Relaxed structures: La2ScPd4Si3

One point defect at a time was put into La2ScPd4Si3: Pd vacancy (site 3 of 3); La vacancy. The perfect cell has 30 atoms. Its lattice was held, and the atoms relaxed.

La2ScPd4Si3 (P-4m2), relaxed in r2SCAN:
{"group": "P-4m2", "cell": {"a": 4.293, "c": 10.458}, "sites": [["La", "2g", 0, 0.5, 0.7359], ["Pd", "1c", 0.5, 0.5, 0.5], ["Pd", "1d", 0, 0, 0.5], ["Pd", "2g", 0, 0.5, 0.1448], ["Sc", "1a", 0, 0, 0], ["Si", "1b", 0.5, 0.5, 0], ["Si", "2g", 0, 0.5, 0.3787]]}

La2ScPd4Si3 (P-4m2), relaxed in PBEsol:
{"group": "P-4m2", "cell": {"a": 4.256, "c": 10.346}, "sites": [["La", "2g", 0, 0.5, 0.7374], ["Pd", "1c", 0.5, 0.5, 0.5], ["Pd", "1d", 0, 0, 0.5], ["Pd", "2g", 0, 0.5, 0.1441], ["Sc", "1a", 0, 0, 0], ["Si", "1b", 0.5, 0.5, 0], ["Si", "2g", 0, 0.5, 0.3779]]}

A neutral Pd vacancy (site 3 of 3) in La2ScPd4Si3 (P-4m2), 30-atom cell, relaxed in r2SCAN:
29
Lattice="4.2931 4.2931 0 -8.5862 4.2931 0 0 0 10.4581" pbc="T T T"
Si -2.217 2.129 0.066
Si -6.369 6.458 0.066
Pd -6.453 4.273 1.486
Pd -2.134 4.313 1.486
Pd 2.147 4.293 1.515
La -0.005 6.401 2.711
La -4.288 6.478 2.711
La 0 2.147 2.804
Si -6.418 4.29 3.95
Si -2.168 4.296 3.95
Si 2.147 4.293 3.973
Pd -2.166 2.157 5.244
Pd -4.293 4.293 5.246
Pd -0.012 4.312 5.224
Pd -6.42 6.429 5.244
Pd -2.147 6.44 5.249
Pd -4.281 8.567 5.224
Si 0 2.147 6.44
Si -4.277 6.447 6.54
Si -0.016 6.432 6.54
La -6.425 4.314 7.721
La -2.161 4.272 7.721
La 2.147 4.293 7.677
Pd -0.005 6.341 8.988
Pd -4.288 6.538 8.988
Sc -0.007 0.321 10.368
Sc 0.007 3.972 10.368
Sc -4.293 4.293 10.443
Si -2.147 6.44 10.436

A neutral Pd vacancy (site 3 of 3) in La2ScPd4Si3 (P-4m2), 30-atom cell, relaxed in PBEsol:
29
Lattice="4.2557 4.2557 0 -8.5114 4.2557 0 0 0 10.3463" pbc="T T T"
Si -2.21 2.11 0.059
Si -6.302 6.402 0.059
Pd -6.408 4.238 1.458
Pd -2.104 4.274 1.458
Pd 2.128 4.256 1.475
La -0.002 6.339 2.671
La -4.254 6.428 2.671
La 0 2.128 2.76
Si -6.363 4.258 3.897
Si -2.148 4.253 3.897
Si 2.128 4.256 3.917
Pd -2.14 2.135 5.197
Pd -4.256 4.256 5.194
Pd -0.01 4.263 5.178
Pd -6.371 6.376 5.197
Pd -2.128 6.384 5.185
Pd -4.246 8.504 5.178
Si 0 2.128 6.442
Si -4.241 6.394 6.476
Si -0.015 6.373 6.476
La 2.128 4.256 7.612
La -2.15 4.237 7.654
La -6.361 4.274 7.654
Pd -0.013 6.289 8.904
Pd -4.242 6.478 8.904
Sc -0.006 0.348 10.22
Sc 0.006 3.908 10.22
Sc -4.256 4.256 10.339
Si -2.128 6.384 10.333

A neutral La vacancy in La2ScPd4Si3 (P-4m2), 30-atom cell, relaxed in r2SCAN:
29
Lattice="4.2931 4.2931 0 -8.5862 4.2931 0 0 0 10.4581" pbc="T T T"
Sc 0.017 0.182 0.15
Sc -0.017 4.111 0.15
Pd -6.378 4.329 1.522
Pd -2.208 4.257 1.522
Pd 2.147 4.293 1.575
La -4.285 2.142 2.737
La -4.301 6.444 2.737
Si -6.415 4.274 3.953
Si -2.172 4.313 3.953
Si 2.147 4.293 3.99
Pd 0.004 0.022 5.164
Pd -2.144 2.149 5.193
Pd 2.144 2.144 5.193
Pd -0.004 4.271 5.164
Pd -2.147 6.44 5.219
Pd -4.293 4.293 5.25
Si 0 2.147 6.445
Si 0 6.416 6.473
Si -4.294 6.463 6.473
La -6.437 4.297 7.71
La -2.149 4.289 7.71
La 2.147 4.293 7.742
Pd 0 2.147 8.898
Pd -0.018 6.351 8.96
Pd -4.275 6.528 8.96
Si -2.223 2.112 10.444
Sc -4.293 4.293 10.417
Si -2.147 6.44 10.438
Si -6.363 6.474 10.444

A neutral La vacancy in La2ScPd4Si3 (P-4m2), 30-atom cell, relaxed in PBEsol:
29
Lattice="4.2557 4.2557 0 -8.5114 4.2557 0 0 0 10.3463" pbc="T T T"
Sc 0.024 0.164 0.144
Sc -0.024 4.091 0.144
Pd -2.192 4.222 1.497
Pd -6.319 4.29 1.497
Pd 2.128 4.256 1.537
La -4.25 2.126 2.696
La -4.261 6.386 2.696
Si -6.364 4.241 3.902
Si -2.148 4.271 3.902
Si 2.128 4.256 3.925
Pd 0.003 0.018 5.115
Pd -2.127 2.128 5.141
Pd 2.127 2.127 5.141
Pd -0.003 4.237 5.115
Pd -4.256 4.256 5.194
Pd -2.128 6.384 5.165
Si 0 2.128 6.388
Si -4.257 6.408 6.416
Si 0.001 6.359 6.416
La -6.381 4.261 7.638
La -2.13 4.25 7.638
La 2.128 4.256 7.677
Pd 0 2.128 8.814
Pd -0.021 6.293 8.869
Pd -4.235 6.474 8.869
Si -2.198 2.094 10.333
Sc -4.256 4.256 10.294
Si -6.313 6.418 10.333
Si -2.128 6.384 10.336
